Computed properties of Cd3Zn3Te4Se2 (Cm)

Cd3Zn3Te4Se2 was derived from Cd3Zn3S4Se2 (Cm; itself made from ZnS by substitution) by replacing S by Te.

HSE06: hybrid DFT (our DFT code), gave the structure
G0W0@PBE: many-body GW (VASP), at the HSE06 geometry
r2SCAN: meta-GGA DFT (our DFT code), relaxed for itself

Computing times, on virtual CPUs of a shared Intel Xeon server
Method | k-points | One run
HSE06 (our DFT code) | 5×3×5 | 8.6 min on 16 CPUs
r2SCAN (our DFT code) | 6×3×6 | 3.4 min on 8 CPUs
G0W0@PBE (VASP) | 2×1×2 | not given
One run is the wall time to compute the 12-atom cell from scratch, at fixed geometry with those k-points, plus any analysis of its bands, orbitals and charges, which differs between methods. Semilocal runs correct the energies, forces and stresses of HSE06 (our DFT code) for a coarse k-mesh, and a single run's time leaves them out.

The G0W0@PBE gap is rough, as its basis and k-mesh aren't fully converged. Spin-orbit coupling is left out of the properties listed below, though the crystal holds Te.

data_Cd3Zn3Te4Se2
_symmetry_space_group_name_H-M 'Cm'
_symmetry_Int_Tables_number 8
_cell_length_a 19.154
_cell_length_b 4.382
_cell_length_c 8.797
_cell_angle_alpha 90
_cell_angle_beta 103.23
_cell_angle_gamma 90
loop_
_atom_site_label
_atom_site_fract_x
_atom_site_fract_y
_atom_site_fract_z
Te1 0.7581 0 0.1305
Te2 0.4105 0 0.4483
Te3 0.0911 0 0.2808
Te4 0.0745 0 0.803
Zn1 0.9917 0 0.0065
Zn2 0.6745 0 0.3381
Zn3 0.3384 0 0.1553
Se1 0.7451 0 0.6174
Se2 0.4183 0 0.9687
Cd1 0.3289 0 0.678
Cd2 0.0021 0 0.4915
Cd3 0.6667 0 0.832

Band gap (eV): HSE06 gives 1.25, G0W0@PBE gives 1.03, r2SCAN gives 0.84
Formation energy (eV/atom): HSE06 gives −0.645, r2SCAN gives −0.608
Volume per atom (Å³): HSE06 gives 29.95, r2SCAN gives 29.66
Harmonic-mean electron mass (m_e): r2SCAN gives 0.103

In HSE06 the gap is direct. PBEsol+D3(BJ) in the program VASP disagrees on the band gap, giving 0.28 eV. PBEsol in our DFT code disagrees on the band gap, giving 0.35 eV.

At 0 K, the machine-learned potential PET-OMat-S finds no imaginary vibration in a supercell of 24 atoms.